Relaxed structures: BaSr4Zn

Films of BaSr4Zn were cut with (110) or (101) faces. Each has the bulk's composition, and bare surfaces. Indices refer to the conventional cell of the ordered crystal (P4/mmm). The in-plane lattice was held at the bulk's, and all atoms relaxed.

BaSr4Zn (P4/mmm), relaxed in PBEsol (our DFT code):
{"group": "P4/mmm", "cell": {"a": 4.018, "c": 16.48}, "sites": [["Ba", "1a", 0, 0, 0], ["Sr", "2g", 0, 0, 0.391], ["Sr", "2h", 0.5, 0.5, 0.1993], ["Zn", "1d", 0.5, 0.5, 0.5]]}

BaSr4Zn (P4/mmm), relaxed in r2SCAN+SOC (our DFT code):
{"group": "P4/mmm", "cell": {"a": 4.076, "c": 17.372}, "sites": [["Ba", "1a", 0, 0, 0], ["Sr", "2g", 0, 0, 0.394], ["Sr", "2h", 0.5, 0.5, 0.202], ["Zn", "1d", 0.5, 0.5, 0.5]]}

BaSr4Zn (P4/mmm), relaxed in LDA (SIESTA):
{"group": "P4/mmm", "cell": {"a": 3.844, "c": 15.873}, "sites": [["Ba", "1a", 0, 0, 0], ["Sr", "2g", 0, 0, 0.3896], ["Sr", "2h", 0.5, 0.5, 0.198], ["Zn", "1d", 0.5, 0.5, 0.5]]}

The (110) surface of BaSr4Zn (P4/mmm), 8.5 Å film, relaxed in r2SCAN (our DFT code):
18
Lattice="17.3641 0 0 0 5.7679 0 0 0 18.6429" pbc="T T F"
Ba 0 2.884 6.075
Sr 3.491 0 6.326
Sr 13.873 0 6.326
Sr 6.757 2.884 6.586
Sr 10.607 2.884 6.586
Zn 8.682 0 6.74
Ba 0 0 9.321
Sr 6.726 0 9.321
Sr 10.638 0 9.321
Sr 3.368 2.884 9.321
Zn 8.682 2.884 9.321
Sr 13.996 2.884 9.321
Zn 8.682 0 11.903
Sr 6.757 2.884 12.057
Sr 10.607 2.884 12.057
Sr 3.491 0 12.316
Sr 13.873 0 12.316
Ba 0 2.884 12.568

The (110) surface of BaSr4Zn (P4/mmm), 8.5 Å film, relaxed in PBEsol (our DFT code):
18
Lattice="16.4762 0 0 0 5.6824 0 0 0 18.6429" pbc="T T F"
Ba 0 2.841 6.143
Sr 3.257 0 6.375
Sr 13.219 0 6.375
Sr 6.361 2.841 6.622
Sr 10.116 2.841 6.622
Zn 8.238 0 6.781
Ba 0 0 9.321
Sr 6.316 0 9.321
Sr 10.16 0 9.321
Sr 3.147 2.841 9.321
Zn 8.238 2.841 9.321
Sr 13.329 2.841 9.321
Zn 8.238 0 11.862
Sr 6.361 2.841 12.021
Sr 10.116 2.841 12.021
Sr 3.257 0 12.268
Sr 13.219 0 12.268
Ba 0 2.841 12.5

The (110) surface of BaSr4Zn (P4/mmm), 8.5 Å film, relaxed in r2SCAN+SOC (our DFT code):
18
Lattice="17.3651 0 0 0 5.7656 0 0 0 18.6429" pbc="T T F"
Ba 0 2.883 6.075
Sr 3.491 0 6.326
Sr 13.874 0 6.326
Sr 6.759 2.883 6.584
Sr 10.606 2.883 6.584
Zn 8.683 0 6.739
Ba 0 0 9.321
Sr 6.728 0 9.321
Sr 10.637 0 9.321
Sr 3.368 2.883 9.321
Zn 8.683 2.883 9.321
Sr 13.997 2.883 9.321
Zn 8.683 0 11.904
Sr 6.759 2.883 12.059
Sr 10.606 2.883 12.059
Sr 3.491 0 12.317
Sr 13.874 0 12.317
Ba 0 2.883 12.568

The (110) surface of BaSr4Zn (P4/mmm), 8.5 Å film, relaxed in LDA (SIESTA):
18
Lattice="15.8668 0 0 0 5.4368 0 0 0 18.6429" pbc="T T F"
Ba 0 2.718 6.318
Sr 3.145 0 6.517
Sr 12.722 0 6.517
Sr 6.128 2.718 6.7
Sr 9.739 2.718 6.7
Zn 7.933 0 6.838
Ba 0 0 9.321
Sr 6.053 0 9.321
Sr 9.814 0 9.321
Sr 3.01 2.718 9.321
Zn 7.933 2.718 9.321
Sr 12.857 2.718 9.321
Zn 7.933 0 11.804
Sr 6.128 2.718 11.943
Sr 9.739 2.718 11.943
Sr 3.145 0 12.126
Sr 12.722 0 12.126
Ba 0 2.718 12.325

The (101) surface of BaSr4Zn (P4/mmm), 11.6 Å film, relaxed in r2SCAN (our DFT code):
18
Lattice="17.8375 0 0 0 4.0785 0 0 0 23.7935" pbc="T T F"
Sr 9.755 0 6.651
Sr 3.012 2.039 6.688
Ba 16.682 0 7.619
Zn 8.978 2.039 8.875
Sr 6.304 0 9.124
Sr 12.653 2.039 9.201
Sr 1.67 2.039 10.311
Sr 9.527 0 11.237
Ba 15.928 0 11.897
Zn 7.009 2.039 11.897
Sr 4.49 0 12.556
Sr 12.347 2.039 13.482
Sr 1.364 2.039 14.593
Sr 7.714 0 14.67
Zn 5.04 2.039 14.918
Ba 15.173 0 16.175
Sr 4.263 0 17.143
Sr 11.006 2.039 17.106

The (101) surface of BaSr4Zn (P4/mmm), 11.6 Å film, relaxed in PBEsol (our DFT code):
18
Lattice="16.9587 0 0 0 4.0181 0 0 0 23.7935" pbc="T T F"
Sr 9.365 0 6.703
Sr 2.835 2.009 6.704
Ba 15.853 0 7.63
Zn 8.584 2.009 8.917
Sr 5.956 0 9.161
Sr 12.107 2.009 9.266
Sr 1.561 2.009 10.28
Sr 9.127 0 11.247
Ba 15.143 0 11.897
Zn 6.664 2.009 11.897
Sr 4.2 0 12.547
Sr 11.766 2.009 13.513
Sr 1.22 2.009 14.528
Sr 7.372 0 14.632
Zn 4.743 2.009 14.876
Ba 14.433 0 16.163
Sr 3.962 0 17.09
Sr 10.492 2.009 17.09

The (101) surface of BaSr4Zn (P4/mmm), 11.6 Å film, relaxed in r2SCAN+SOC (our DFT code):
18
Lattice="17.838 0 0 0 4.0769 0 0 0 23.7935" pbc="T T F"
Sr 9.753 0 6.647
Sr 3.011 2.038 6.684
Ba 16.687 0 7.621
Zn 8.973 2.038 8.871
Sr 6.299 0 9.124
Sr 12.655 2.038 9.197
Sr 1.675 2.038 10.312
Sr 9.525 0 11.232
Ba 15.928 0 11.897
Zn 7.009 2.038 11.897
Sr 4.493 0 12.561
Sr 12.343 2.038 13.481
Sr 1.364 2.038 14.596
Sr 7.719 0 14.67
Zn 5.045 2.038 14.922
Ba 15.17 0 16.173
Sr 4.266 0 17.147
Sr 11.007 2.038 17.109

The (101) surface of BaSr4Zn (P4/mmm), 11.6 Å film, relaxed in LDA (SIESTA):
18
Lattice="16.3268 0 0 0 3.8444 0 0 0 23.7935" pbc="T T F"
Sr 2.412 1.922 6.892
Sr 9.49 0 7.066
Ba 15.178 0 7.908
Zn 7.775 1.922 8.779
Sr 5.298 0 9.364
Sr 11.905 1.922 9.532
Sr 1.593 1.922 10.408
Sr 8.739 0 10.926
Ba 14.579 0 11.897
Zn 6.415 1.922 11.897
Sr 4.091 0 12.867
Sr 11.237 1.922 13.385
Sr 0.926 1.922 14.262
Sr 7.533 0 14.43
Zn 5.055 1.922 15.015
Ba 13.979 0 15.885
Sr 3.34 0 16.727
Sr 10.419 1.922 16.902
